Relaxed structures: MoTe2

In a sheet of MoTe2, every Mo atom was replaced by V, W or Re. Each began in the structure of MoTe2, and the atoms and the in-plane lattice relaxed within its symmetry.

A sheet of ReTe2, unstable to distortion according to a learned potential, relaxed in PBEsol (VASP):
3
Lattice="3.6528 0 0 -1.8264 3.1635 0 0 0 16.6024" pbc="T T F"
Te 1.826 1.054 6.654
Re 0 2.109 8.301
Te 1.826 1.054 9.948

A sheet of VTe2, held on the lattice of MoTe2, spin-polarized, relaxed in PBEsol (VASP):
3
Lattice="3.4913 0 0 -1.7456 3.0235 0 0 0 16.634" pbc="T T F"
Te 1.746 1.008 6.559
V 0 2.016 8.317
Te 1.746 1.008 10.075
